Relaxed structures: TiW2NbO8

Films of TiW2NbO8 with (010) faces were cut to different thicknesses. Each has the bulk's composition, and bare surfaces. Indices refer to the conventional cell of the ordered crystal (Cmm2). On the tetragonal axes of the simpler crystal in which Ti and Nb aren't told apart, (010) is of the type {110}. The in-plane lattice was held at the bulk's, and all atoms relaxed.

TiW2NbO8 (Cmm2), relaxed in r2SCAN:
{"group": "Cmm2", "cell": {"a": 6.75, "b": 6.874, "c": 5.759}, "sites": [["Nb", "2a", 0, 0, 0.2694], ["O", "4d", 0.2009, 0.5, 0.2433], ["O", "4d", 0.2189, 0.5, 0.7657], ["O", "4e", 0, 0.2114, 0.9898], ["O", "4e", 0, 0.2214, 0.5039], ["Ti", "2b", 0, 0.5, 0.5156], ["W", "2a", 0, 0, 0.7219], ["W", "2b", 0, 0.5, 0.9877]]}

TiW2NbO8 (Cmm2), relaxed in PBEsol:
{"group": "Cmm2", "cell": {"a": 6.751, "b": 6.857, "c": 5.725}, "sites": [["Nb", "2a", 0, 0, 0.2704], ["O", "4d", 0.2027, 0.5, 0.2405], ["O", "4d", 0.2154, 0.5, 0.7636], ["O", "4e", 0, 0.2107, 0.9934], ["O", "4e", 0, 0.2216, 0.5099], ["Ti", "2b", 0, 0.5, 0.4996], ["W", "2a", 0, 0, 0.7272], ["W", "2b", 0, 0.5, 0.9881]]}

The (010) surface of TiW2NbO8 (Cmm2), 3.4 Å film, relaxed in r2SCAN:
12
Lattice="5.7599 0 0 0 6.7493 0 0 0 16.042" pbc="T T F"
O 2.854 3.375 6.75
O 0.05 3.375 6.751
W 0.006 0 8.021
Ti 2.856 0 8.021
O 4.322 1.306 8.021
O 1.399 1.36 8.021
W 1.462 3.375 8.021
Nb 4.347 3.375 8.021
O 1.399 5.389 8.021
O 4.322 5.443 8.021
O 0.05 3.375 9.291
O 2.854 3.375 9.292

The (010) surface of TiW2NbO8 (Cmm2), 3.4 Å film, relaxed in PBEsol:
12
Lattice="5.7223 0 0 0 6.7532 0 0 0 16.042" pbc="T T F"
O 0.051 3.377 6.744
O 2.845 3.377 6.742
W 0.013 0 8.021
Ti 2.816 0 8.021
O 4.281 1.307 8.021
O 1.388 1.377 8.021
W 1.462 3.377 8.021
Nb 4.328 3.377 8.021
O 1.388 5.376 8.021
O 4.281 5.446 8.021
O 0.051 3.377 9.298
O 2.845 3.377 9.3

The (010) surface of TiW2NbO8 (Cmm2), 6.9 Å film, relaxed in r2SCAN:
24
Lattice="5.7599 0 0 0 6.7493 0 0 0 19.4699" pbc="T T F"
O 2.753 3.375 6.205
O 0.024 3.375 6.533
Nb 4.136 3.375 7.524
W 1.534 3.375 7.714
O 4.363 1.357 7.882
O 4.363 5.392 7.882
O 1.408 1.341 7.975
O 1.408 5.409 7.975
Ti 3.012 0 8.39
W 5.718 0 8.414
O 0.064 3.375 9.271
O 2.897 3.375 9.257
O 0.064 0 10.199
O 2.897 0 10.213
Ti 3.012 3.375 11.08
W 5.718 3.375 11.056
O 1.408 2.034 11.494
O 1.408 4.715 11.494
O 4.363 2.018 11.588
O 4.363 4.732 11.588
W 1.534 0 11.756
Nb 4.136 0 11.946
O 0.024 0 12.937
O 2.753 0 13.265

The (010) surface of TiW2NbO8 (Cmm2), 6.9 Å film, relaxed in PBEsol:
24
Lattice="5.7223 0 0 0 6.7532 0 0 0 19.4699" pbc="T T F"
O 2.744 3.377 6.233
O 0.022 3.377 6.538
Nb 4.119 3.377 7.544
W 1.508 3.377 7.73
O 4.34 1.368 7.909
O 4.34 5.385 7.909
O 1.402 1.341 7.96
O 1.402 5.412 7.96
Ti 2.971 0 8.384
W 5.686 0 8.404
O 0.079 3.377 9.271
O 2.86 3.377 9.261
O 0.079 0 10.199
O 2.86 0 10.209
Ti 2.971 3.377 11.086
W 5.686 3.377 11.066
O 1.402 2.035 11.51
O 1.402 4.718 11.51
O 4.34 2.008 11.561
O 4.34 4.745 11.561
W 1.508 0 11.74
Nb 4.119 0 11.926
O 0.022 0 12.932
O 2.744 0 13.237

The (010) surface of TiW2NbO8 (Cmm2), 10.3 Å film, relaxed in r2SCAN:
36
Lattice="5.7599 0 0 0 6.7493 0 0 0 22.8978" pbc="T T F"
O 2.937 3.375 6.645
O 0.023 3.375 6.68
W 1.521 3.375 7.807
O 4.312 1.291 7.869
O 1.334 1.443 7.897
O 1.334 5.306 7.897
O 4.312 5.458 7.869
Nb 4.382 3.375 8.022
Ti 2.719 0 8.069
W 0.049 0 8.224
O 0.077 3.375 9.403
O 2.834 3.375 9.354
O 2.864 0 9.888
O 0.064 0 10.053
W 1.655 0 11.449
Nb 4.168 0 11.449
O 1.384 1.903 11.449
O 4.357 2.042 11.449
W 0.122 3.375 11.449
Ti 2.811 3.375 11.449
O 4.357 4.707 11.449
O 1.384 4.846 11.449
O 0.064 0 12.845
O 2.864 0 13.01
O 0.077 3.375 13.494
O 2.834 3.375 13.544
W 0.049 0 14.674
Ti 2.719 0 14.829
Nb 4.382 3.375 14.876
O 4.312 1.291 15.029
O 1.334 1.443 15.001
O 1.334 5.306 15.001
O 4.312 5.458 15.029
W 1.521 3.375 15.091
O 0.023 3.375 16.217
O 2.937 3.375 16.252

The (010) surface of TiW2NbO8 (Cmm2), 10.3 Å film, relaxed in PBEsol:
36
Lattice="5.7223 0 0 0 6.7532 0 0 0 22.8978" pbc="T T F"
O 2.824 3.377 6.662
O 5.682 3.377 6.656
O 1.455 1.4 7.841
O 1.455 5.354 7.841
O 4.379 1.315 7.885
W 1.359 3.377 7.871
O 4.379 5.439 7.885
Nb 4.214 3.377 7.986
Ti 2.798 0 8.083
W 0.085 0 8.224
O 0.065 3.377 9.413
O 2.75 3.377 9.381
O 2.86 0 9.903
O 0.069 0 10.051
W 1.635 0 11.449
Nb 4.155 0 11.449
O 1.355 1.909 11.449
O 4.302 2.035 11.449
W 0.069 3.377 11.449
Ti 2.773 3.377 11.449
O 4.302 4.718 11.449
O 1.355 4.844 11.449
O 0.069 0 12.847
O 2.86 0 12.995
O 0.065 3.377 13.485
O 2.75 3.377 13.517
W 0.085 0 14.674
Ti 2.798 0 14.815
Nb 4.214 3.377 14.912
O 4.379 1.315 15.012
W 1.359 3.377 15.027
O 4.379 5.439 15.012
O 1.455 1.4 15.057
O 1.455 5.354 15.057
O 2.824 3.377 16.236
O 5.682 3.377 16.242
